Relaxed structures: RbAgZnSe2

In RbAgZnSe2, one Zn atom in 6 was replaced by Mg or In. All runs used one cell of 30 atoms, in which the atoms and the lattice relaxed.

RbAgZnSe2 (C2/m), relaxed in r2SCAN+SOC:
{"group": "C2/m", "cell": {"a": 6.033, "b": 13.981, "c": 6.64, "beta": 90.01}, "sites": [["Ag", "4e", 0.25, 0.25, 0], ["Rb", "4i", 0.25, 0.5, 0.7473], ["Se", "8j", 0.25, 0.3562, 0.3002], ["Zn", "4h", 0, 0.25, 0.5]]}

RbAgZnSe2 (C2/m), relaxed in HSE06:
{"group": "C2/m", "cell": {"a": 6.139, "b": 14.107, "c": 6.681, "beta": 90.04}, "sites": [["Ag", "4e", 0.25, 0.25, 0], ["Rb", "4i", 0.2495, 0.5, 0.2611], ["Se", "8j", 0.2495, 0.1456, 0.3006], ["Zn", "4h", 0, 0.2502, 0.5]]}

Mg substituting for Zn in RbAgZnSe2 (C2/m), 1 in 6, relaxed in r2SCAN:
{"group": "C2", "cell": {"a": 14.509, "b": 14.067, "c": 8.961, "beta": 112.64}, "sites": [["Ag", "4c", 0.0827, 0.4166, 0.6694], ["Ag", "4c", 0.0834, 0.9168, 0.666], ["Ag", "4c", 0.2483, 0.4166, 0.0014], ["Mg", "2a", 0, 0.4167, 0], ["Rb", "4c", 0.0002, 0.6697, 0.2504], ["Rb", "4c", 0.1659, 0.1666, 0.5827], ["Rb", "4c", 0.1671, 0.1636, 0.0826], ["Se", "4c", 0.0172, 0.0223, 0.233], ["Se", "4c", 0.0203, 0.3069, 0.2414], ["Se", "4c", 0.1504, 0.8111, 0.0986], ["Se", "4c", 0.1544, 0.5263, 0.1091], ["Se", "4c", 0.1831, 0.8105, 0.5645], ["Se", "4c", 0.1832, 0.5229, 0.5693], ["Zn", "2a", 0, 0.9165, 0], ["Zn", "4c", 0.167, 0.9167, 0.332], ["Zn", "4c", 0.1674, 0.4167, 0.3369]]}

Mg substituting for Zn in RbAgZnSe2 (C2/m), 1 in 6, relaxed in PBEsol:
{"group": "C2", "cell": {"a": 14.333, "b": 13.827, "c": 8.859, "beta": 112.56}, "sites": [["Ag", "4c", 0.082, 0.4167, 0.6706], ["Ag", "4c", 0.0835, 0.9168, 0.6659], ["Ag", "4c", 0.2472, 0.4165, 0.002], ["Mg", "2a", 0, 0.4166, 0], ["Rb", "4c", 0.0001, 0.6702, 0.251], ["Rb", "4c", 0.1656, 0.1667, 0.5833], ["Rb", "4c", 0.1673, 0.1632, 0.0817], ["Se", "4c", 0.0169, 0.0242, 0.2337], ["Se", "4c", 0.0203, 0.3038, 0.2427], ["Se", "4c", 0.1513, 0.8094, 0.0974], ["Se", "4c", 0.1554, 0.5292, 0.1106], ["Se", "4c", 0.1821, 0.5249, 0.5706], ["Se", "4c", 0.1827, 0.8084, 0.5645], ["Zn", "2a", 0, 0.9164, 0], ["Zn", "4c", 0.1672, 0.4167, 0.3377], ["Zn", "4c", 0.1674, 0.9168, 0.3317]]}

Mg substituting for Zn in RbAgZnSe2 (C2/m), 1 in 6, relaxed in r2SCAN+SOC:
{"group": "C2", "cell": {"a": 14.508, "b": 14.065, "c": 8.96, "beta": 112.65}, "sites": [["Ag", "4c", 0.0826, 0.4166, 0.6693], ["Ag", "4c", 0.0833, 0.9168, 0.6659], ["Ag", "4c", 0.2483, 0.4166, 0.0014], ["Mg", "2a", 0, 0.4167, 0], ["Rb", "4c", 0.0008, 0.6698, 0.2514], ["Rb", "4c", 0.1658, 0.1666, 0.5827], ["Rb", "4c", 0.1675, 0.1637, 0.0827], ["Se", "4c", 0.0172, 0.0224, 0.2329], ["Se", "4c", 0.0203, 0.3069, 0.2414], ["Se", "4c", 0.1504, 0.811, 0.0986], ["Se", "4c", 0.1545, 0.5264, 0.1091], ["Se", "4c", 0.1831, 0.8105, 0.5645], ["Se", "4c", 0.1832, 0.5229, 0.5694], ["Zn", "2a", 0, 0.9165, 0], ["Zn", "4c", 0.167, 0.9167, 0.3319], ["Zn", "4c", 0.1674, 0.4167, 0.3369]]}

Mg substituting for Zn in RbAgZnSe2 (C2/m), 1 in 6, relaxed in HSE06:
{"group": "C2", "cell": {"a": 14.632, "b": 14.188, "c": 9.06, "beta": 112.13}, "sites": [["Ag", "4c", 0.0825, 0.4165, 0.6691], ["Ag", "4c", 0.0833, 0.9169, 0.6659], ["Ag", "4c", 0.2484, 0.4166, 0.0017], ["Mg", "2a", 0, 0.4167, 0], ["Rb", "4c", 0.0038, 0.6701, 0.2487], ["Rb", "4c", 0.1647, 0.1634, 0.0856], ["Rb", "4c", 0.1686, 0.1666, 0.5795], ["Se", "4c", 0.0173, 0.0206, 0.2328], ["Se", "4c", 0.0203, 0.3088, 0.2404], ["Se", "4c", 0.1502, 0.8129, 0.0984], ["Se", "4c", 0.1539, 0.5244, 0.1086], ["Se", "4c", 0.1832, 0.8124, 0.5642], ["Se", "4c", 0.1833, 0.5209, 0.5693], ["Zn", "2a", 0, 0.9165, 0], ["Zn", "4c", 0.167, 0.9167, 0.3318], ["Zn", "4c", 0.1673, 0.4167, 0.3366]]}

In substituting for Zn in RbAgZnSe2 (C2/m), 1 in 6, relaxed in r2SCAN:
{"group": "C2", "cell": {"a": 14.545, "b": 14.059, "c": 9.124, "beta": 112.29}, "sites": [["Ag", "4c", 0.0832, 0.9168, 0.6647], ["Ag", "4c", 0.0883, 0.4171, 0.6572], ["Ag", "4c", 0.2493, 0.9177, 0.9968], ["In", "2a", 0, 0.3982, 0], ["Rb", "4c", 0.0009, 0.6679, 0.2487], ["Rb", "4c", 0.1651, 0.167, 0.0904], ["Rb", "4c", 0.1653, 0.1621, 0.5932], ["Se", "4c", 0.0126, 0.0221, 0.2261], ["Se", "4c", 0.0257, 0.3068, 0.2838], ["Se", "4c", 0.1511, 0.8118, 0.1008], ["Se", "4c", 0.1572, 0.5226, 0.1176], ["Se", "4c", 0.1805, 0.813, 0.5564], ["Se", "4c", 0.1908, 0.5301, 0.5752], ["Zn", "2a", 0, 0.9157, 0], ["Zn", "4c", 0.1635, 0.919, 0.3276], ["Zn", "4c", 0.1711, 0.419, 0.3516]]}

In substituting for Zn in RbAgZnSe2 (C2/m), 1 in 6, relaxed in PBEsol:
{"group": "C2", "cell": {"a": 14.406, "b": 13.803, "c": 9.02, "beta": 112.52}, "sites": [["Ag", "4c", 0.0835, 0.9165, 0.6654], ["Ag", "4c", 0.0892, 0.4172, 0.6561], ["Ag", "4c", 0.2498, 0.4174, 0.0013], ["In", "2a", 0, 0.3979, 0], ["Rb", "4c", 0.0005, 0.6676, 0.2485], ["Rb", "4c", 0.165, 0.1668, 0.0888], ["Rb", "4c", 0.1651, 0.1609, 0.593], ["Se", "4c", 0.012, 0.0239, 0.2269], ["Se", "4c", 0.0247, 0.3059, 0.2849], ["Se", "4c", 0.1519, 0.8097, 0.1009], ["Se", "4c", 0.1577, 0.5245, 0.116], ["Se", "4c", 0.1805, 0.811, 0.5579], ["Se", "4c", 0.1905, 0.5332, 0.5757], ["Zn", "2a", 0, 0.9155, 0], ["Zn", "4c", 0.1638, 0.919, 0.3282], ["Zn", "4c", 0.171, 0.4196, 0.3516]]}

In substituting for Zn in RbAgZnSe2 (C2/m), 1 in 6, relaxed in r2SCAN+SOC:
{"group": "C2", "cell": {"a": 14.543, "b": 14.059, "c": 9.124, "beta": 112.3}, "sites": [["Ag", "4c", 0.0832, 0.9167, 0.6647], ["Ag", "4c", 0.0881, 0.4171, 0.6568], ["Ag", "4c", 0.2493, 0.9177, 0.9969], ["In", "2a", 0, 0.3983, 0], ["Rb", "4c", 0.001, 0.6679, 0.249], ["Rb", "4c", 0.1654, 0.1619, 0.5937], ["Rb", "4c", 0.1654, 0.1671, 0.0906], ["Se", "4c", 0.0126, 0.0221, 0.2261], ["Se", "4c", 0.0256, 0.3069, 0.2836], ["Se", "4c", 0.1511, 0.8118, 0.1009], ["Se", "4c", 0.1572, 0.5227, 0.1175], ["Se", "4c", 0.1806, 0.8129, 0.5565], ["Se", "4c", 0.1907, 0.5302, 0.5751], ["Zn", "2a", 0, 0.9157, 0], ["Zn", "4c", 0.1635, 0.919, 0.3277], ["Zn", "4c", 0.171, 0.4189, 0.3516]]}

In substituting for Zn in RbAgZnSe2 (C2/m), 1 in 6, relaxed in HSE06:
{"group": "C2", "cell": {"a": 14.704, "b": 14.186, "c": 9.253, "beta": 111.88}, "sites": [["Ag", "4c", 0.0836, 0.9166, 0.6649], ["Ag", "4c", 0.0879, 0.4174, 0.6505], ["Ag", "4c", 0.2489, 0.9168, 0.997], ["In", "2a", 0, 0.3963, 0], ["Rb", "4c", 0.0059, 0.6686, 0.2475], ["Rb", "4c", 0.1638, 0.1646, 0.1015], ["Rb", "4c", 0.1674, 0.1645, 0.5948], ["Se", "4c", 0.0114, 0.02, 0.2251], ["Se", "4c", 0.0251, 0.3108, 0.2838], ["Se", "4c", 0.1506, 0.8141, 0.1022], ["Se", "4c", 0.1553, 0.5185, 0.1149], ["Se", "4c", 0.1803, 0.8148, 0.556], ["Se", "4c", 0.1926, 0.5288, 0.5732], ["Zn", "2a", 0, 0.9158, 0], ["Zn", "4c", 0.1624, 0.9194, 0.3283], ["Zn", "4c", 0.1717, 0.4189, 0.3508]]}
